Relaxed structures: HfTi7Si8

The amount of Al in HfTi7Si8 was varied, by putting it in place of one Si atom (site 8 of 8) in cells of 64, 32 and 16 atoms. In each cell the atoms and the lattice relaxed.

HfTi7Si8 (Pm), relaxed in r2SCAN:
{"group": "Pm", "cell": {"a": 8.241, "b": 3.653, "c": 8.278, "beta": 105.08}, "sites": [["Hf", "1b", 0.1521, 0.5, 0.9768], ["Si", "1a", 0.1547, 0, 0.2101], ["Si", "1a", 0.3068, 0, 0.8384], ["Si", "1a", 0.655, 0, 0.6978], ["Si", "1a", 0.7988, 0, 0.3438], ["Si", "1b", 0.2005, 0.5, 0.6519], ["Si", "1b", 0.3469, 0.5, 0.3048], ["Si", "1b", 0.6988, 0.5, 0.1558], ["Si", "1b", 0.8387, 0.5, 0.7968], ["Ti", "1a", 0.3494, 0, 0.5244], ["Ti", "1a", 0.4753, 0, 0.1525], ["Ti", "1a", 0.8463, 0, 0.0237], ["Ti", "1a", 0.9762, 0, 0.6509], ["Ti", "1b", 0.0218, 0.5, 0.3494], ["Ti", "1b", 0.5257, 0.5, 0.8467], ["Ti", "1b", 0.653, 0.5, 0.4763]]}

HfTi7Si8 (Pm), relaxed in PBEsol:
{"group": "Pm", "cell": {"a": 8.185, "b": 3.64, "c": 8.224, "beta": 104.92}, "sites": [["Hf", "1b", 0.1527, 0.5, 0.9774], ["Si", "1a", 0.1536, 0, 0.2098], ["Si", "1a", 0.3079, 0, 0.8392], ["Si", "1a", 0.6541, 0, 0.6969], ["Si", "1a", 0.7994, 0, 0.3447], ["Si", "1b", 0.1998, 0.5, 0.651], ["Si", "1b", 0.3479, 0.5, 0.3055], ["Si", "1b", 0.698, 0.5, 0.1547], ["Si", "1b", 0.8394, 0.5, 0.7974], ["Ti", "1a", 0.3489, 0, 0.524], ["Ti", "1a", 0.4754, 0, 0.1528], ["Ti", "1a", 0.846, 0, 0.0233], ["Ti", "1a", 0.9766, 0, 0.6514], ["Ti", "1b", 0.0212, 0.5, 0.3492], ["Ti", "1b", 0.5256, 0.5, 0.8461], ["Ti", "1b", 0.6535, 0.5, 0.4766]]}

Al substituting for Si (site 8 of 8) in HfTi7Si8 (Pm), 3.12% Al, relaxed in r2SCAN:
64
Lattice="6.1062 0 8.0031 -8.2535 7.3106 0.006 -8.2535 -7.3106 0.006" pbc="T T T"
Ti -1.376 0 0.149
Ti -9.571 -3.653 0.199
Ti -9.569 0 0.2
Ti -9.571 3.653 0.199
Ti -4.659 -3.655 1.223
Ti -12.891 0 1.226
Ti -4.653 0 1.227
Ti -4.659 3.655 1.223
Si -11.073 -1.827 1.253
Si -2.823 -1.836 1.254
Si -11.073 1.827 1.253
Si -2.823 1.836 1.254
Si -7.425 -3.65 1.687
Si -7.426 0 1.689
Al 0.774 0 1.681
Si -7.425 3.65 1.687
Si -6.056 -5.485 2.444
Si -6.043 -1.825 2.444
Si -6.043 1.825 2.444
Si -6.056 5.485 2.444
Si -2.364 0 2.74
Si -2.411 -3.668 2.759
Ti -0.596 -1.889 2.832
Ti -8.823 -1.824 2.806
Si -10.654 0 2.761
Ti -8.823 1.824 2.806
Ti -0.596 1.889 2.832
Si -2.411 3.668 2.759
Ti -3.891 -5.481 3.814
Ti -3.883 -1.819 3.813
Ti -3.883 1.819 3.813
Ti -3.891 5.481 3.814
Ti -6.494 -3.647 4.205
Ti -6.491 0 4.206
Ti 1.776 0 4.223
Ti -6.494 3.647 4.205
Ti -1.589 -3.655 5.21
Si -7.995 -1.823 5.227
Si 0.264 -1.829 5.226
Ti -9.848 0 5.215
Ti -1.586 0 5.209
Si -7.995 1.823 5.227
Si 0.264 1.829 5.226
Ti -1.589 3.655 5.21
Si -4.344 -3.651 5.588
Si -4.34 0 5.59
Si 3.914 0 5.576
Si -4.344 3.651 5.588
Si -3.043 -5.479 6.375
Si -3.038 -1.826 6.384
Si -3.038 1.826 6.384
Si -3.043 5.479 6.375
Si 0.74 -3.653 6.712
Si -7.534 0 6.737
Si 0.737 0 6.718
Si 0.74 3.653 6.712
Ti -5.732 -1.822 6.784
Ti 2.527 -1.826 6.779
Ti -5.732 1.822 6.784
Ti 2.527 1.826 6.779
Hf -0.84 -5.454 7.803
Hf -0.838 -1.825 7.824
Hf -0.838 1.825 7.824
Hf -0.84 5.454 7.803

Al substituting for Si (site 8 of 8) in HfTi7Si8 (Pm), 3.12% Al, relaxed in PBEsol:
64
Lattice="6.0754 0 7.9637 -8.1991 7.2841 -0.0038 -8.1991 -7.2841 -0.0038" pbc="T T T"
Ti -1.372 0 0.142
Ti -9.509 -3.64 0.183
Ti -9.507 0 0.184
Ti -9.509 3.64 0.183
Ti -4.627 -3.643 1.213
Si -11.003 -1.82 1.224
Si -2.808 -1.829 1.236
Ti -12.805 0 1.207
Ti -4.621 0 1.217
Si -11.003 1.82 1.224
Si -2.808 1.829 1.236
Ti -4.627 3.643 1.213
Si -7.382 -3.637 1.666
Si -7.384 0 1.668
Al 0.758 0 1.67
Si -7.382 3.637 1.666
Si -6.009 -5.467 2.427
Si -5.993 -1.818 2.429
Si -5.993 1.818 2.429
Si -6.009 5.467 2.427
Si -2.39 -3.655 2.749
Si -10.577 0 2.74
Si -2.342 0 2.73
Si -2.39 3.655 2.749
Ti -0.592 -1.883 2.814
Ti -8.765 -1.818 2.778
Ti -8.765 1.818 2.778
Ti -0.592 1.883 2.814
Ti -3.86 -5.462 3.79
Ti -3.849 -1.813 3.789
Ti -3.849 1.813 3.789
Ti -3.86 5.462 3.79
Ti -6.449 -3.635 4.169
Ti -6.446 0 4.171
Ti 1.766 0 4.197
Ti -6.449 3.635 4.169
Ti -1.57 -3.642 5.182
Si -7.94 -1.817 5.18
Si 0.265 -1.822 5.188
Ti -9.774 0 5.178
Ti -1.567 0 5.182
Si -7.94 1.817 5.18
Si 0.265 1.822 5.188
Ti -1.57 3.642 5.182
Si -4.314 -3.638 5.543
Si -4.31 0 5.545
Si 3.89 0 5.542
Si -4.314 3.638 5.543
Si -3.01 -5.459 6.339
Si -3.005 -1.82 6.348
Si -3.005 1.82 6.348
Si -3.01 5.459 6.339
Si 0.751 -3.639 6.68
Ti -5.685 -1.816 6.732
Ti 2.519 -1.819 6.738
Si -7.469 0 6.696
Si 0.747 0 6.686
Ti -5.685 1.816 6.732
Ti 2.519 1.819 6.738
Si 0.751 3.639 6.68
Hf -0.82 -5.434 7.76
Hf -0.819 -1.819 7.781
Hf -0.819 1.819 7.781
Hf -0.82 5.434 7.76

Al substituting for Si (site 8 of 8) in HfTi7Si8 (Pm), 6.25% Al, relaxed in r2SCAN:
32
Lattice="0 -7.3227 0 8.2613 0 -0.0015 -2.1449 3.6614 8.019" pbc="T T T"
Ti 6.886 0 0.144
Ti 6.944 -3.661 0.194
Ti 3.598 -3.661 1.219
Ti 3.624 0 1.221
Si 5.437 -5.485 1.251
Si 5.437 -1.837 1.251
Si 0.837 -3.661 1.685
Al 0.778 0 1.686
Si 2.202 -5.497 2.442
Si 2.202 -1.826 2.442
Si 5.897 0 2.741
Ti -0.594 -5.434 2.837
Si 5.835 -3.661 2.765
Ti -0.594 -1.889 2.837
Ti 4.374 -5.506 3.814
Ti 4.374 -1.817 3.814
Ti 1.766 -3.661 4.207
Ti 1.784 0 4.231
Ti 6.672 -3.661 5.213
Si 0.271 -1.835 5.235
Ti 6.684 0 5.213
Si 0.271 1.835 5.235
Si 3.922 -3.661 5.575
Si 3.927 0 5.599
Si 5.222 -1.83 6.38
Si 5.222 1.83 6.38
Si 0.729 -3.661 6.744
Si 0.752 0 6.72
Ti 2.534 -1.838 6.788
Ti 2.534 1.838 6.788
Hf -0.832 -1.805 7.815
Hf -0.832 1.805 7.815

Al substituting for Si (site 8 of 8) in HfTi7Si8 (Pm), 6.25% Al, relaxed in PBEsol:
32
Lattice="0 -7.2941 0 8.2088 0 0.007 -2.1231 3.6471 7.9703" pbc="T T T"
Ti 6.837 0 0.146
Ti 6.899 -3.647 0.198
Si 5.399 -5.464 1.241
Ti 3.575 -3.647 1.22
Si 5.399 -1.83 1.241
Ti 3.602 0 1.221
Si 0.826 -3.647 1.673
Al 0.762 0 1.674
Si 2.195 -5.477 2.435
Si 2.195 -1.817 2.435
Si 5.867 0 2.739
Ti -0.591 -5.41 2.819
Si 5.801 -3.647 2.764
Ti -0.591 -1.884 2.819
Ti 4.353 -5.486 3.798
Ti 4.353 -1.808 3.798
Ti 1.756 -3.647 4.181
Ti 1.775 0 4.205
Ti 6.638 -3.647 5.194
Si 0.271 -1.828 5.198
Ti 6.649 0 5.194
Si 0.271 1.828 5.198
Si 3.898 -3.647 5.538
Si 3.903 0 5.564
Si 5.201 -1.822 6.354
Si 5.201 1.822 6.354
Si 0.738 -3.647 6.712
Ti 2.527 -1.831 6.746
Si 0.763 0 6.688
Ti 2.527 1.831 6.746
Hf -0.813 -1.797 7.772
Hf -0.813 1.797 7.772

Al substituting for Si (site 8 of 8) in HfTi7Si8 (Pm), 12.5% Al, relaxed in r2SCAN:
16
Lattice="0 -3.6604 0 -8.2943 0 0.0031 2.1551 0 -8.0572" pbc="T T T"
Ti 0.777 0 -7.903
Si -0.685 -1.83 -6.797
Ti -2.507 0 -6.834
Al -5.342 0 -6.361
Si -3.932 -1.83 -5.599
Si -0.248 0 -5.292
Ti -6.763 -1.83 -5.164
Ti -1.746 -1.83 -4.226
Ti -4.347 0 -3.801
Si -5.861 -1.83 -2.784
Ti 0.571 0 -2.821
Si -2.191 0 -2.451
Si -0.896 -1.83 -1.651
Si -5.391 0 -1.285
Ti -3.589 -1.83 -1.24
Hf -6.965 -1.83 -0.225

Al substituting for Si (site 8 of 8) in HfTi7Si8 (Pm), 12.5% Al, relaxed in PBEsol:
16
Lattice="0 -3.6457 0 -8.2423 0 -0.0053 2.1334 0 -8.0075" pbc="T T T"
Ti 0.76 0 -7.859
Si -0.692 -1.823 -6.765
Ti -2.5 0 -6.791
Al -5.327 0 -6.332
Si -3.909 -1.823 -5.566
Si -0.251 0 -5.251
Ti -6.73 -1.823 -5.141
Ti -1.739 -1.823 -4.201
Ti -4.325 0 -3.787
Si -5.829 -1.823 -2.782
Ti 0.567 0 -2.799
Si -2.184 0 -2.445
Si -0.885 -1.823 -1.636
Si -5.349 0 -1.278
Ti -3.565 -1.823 -1.242
Hf -6.915 -1.823 -0.228
